Tetragonal Pb2BeSSe2 from first principles

Pb2BeSSe2 was derived from Pb2CdSSe2 (I4mm; itself made from PbSe by substitution) by replacing Cd by Be.

Method
r2SCAN: meta-GGA DFT (VASP), gave the structure
HSE06: hybrid DFT (VASP), at the r2SCAN geometry
PBEsol: plane-wave DFT (VASP), relaxed for itself
PET-OMAD-S: machine-learned potential, relaxed for itself

Computing times, on virtual CPUs of a shared Intel Xeon server
Method | k-points | One run
r2SCAN (VASP) | 9×9×9 | 4.1 min on 2 CPUs
PBEsol (VASP) | 9×9×9 | 1.9 min on 1 CPU
HSE06 (VASP) | 8×8×8 | 12 min on 16 CPUs
PET-OMAD-S | n/a | under 1 s on 1 CPU
One run is the wall time to compute the 6-atom cell from scratch, at fixed geometry with those k-points, plus any analysis of its bands, orbitals and charges, which differs between methods. HSE06 (VASP) takes its exact exchange from every second k-point along each axis.

A machine-learned potential finds that this structure, once disturbed, distorts and gains at least 183 meV per atom. Spin-orbit coupling is left out of the properties listed below, though the crystal holds Pb. The formation energy's elemental references include the S8 molecule. The density of states is a broadened average over interpolated bands, and can be 20% or more from the value at the Fermi level itself.

Structure
data_Pb2BeSSe2
_symmetry_space_group_name_H-M 'I4mm'
_symmetry_Int_Tables_number 107
_cell_length_a 4.185
_cell_length_b 4.185
_cell_length_c 17.145
_cell_angle_alpha 90
_cell_angle_beta 90
_cell_angle_gamma 90
loop_
_atom_site_label
_atom_site_fract_x
_atom_site_fract_y
_atom_site_fract_z
S1 0 0 0.5411
Se1 0 0 0.1674
Se2 0 0 0.7912
Be1 0 0 0.6613
Pb1 0 0 0.0109
Pb2 0 0 0.328

Properties
Method | Band gap (eV) | Formation energy (eV/atom) | Volume per atom (Å³) | Density of states at E_F (states/eV per atom)
r2SCAN | 0.24 | −0.491 | 25.02 | n/a
HSE06 | 0.51 | n/a | n/a | n/a
PBEsol | 0.00 | −0.373 | 23.60 | 0.11
PET-OMAD-S | n/a | −0.382 | 23.51 | n/a

Stability
At 0 K, PET-OMAD-S finds it unstable, with imaginary vibration at the zone centre (down to 312i cm⁻¹).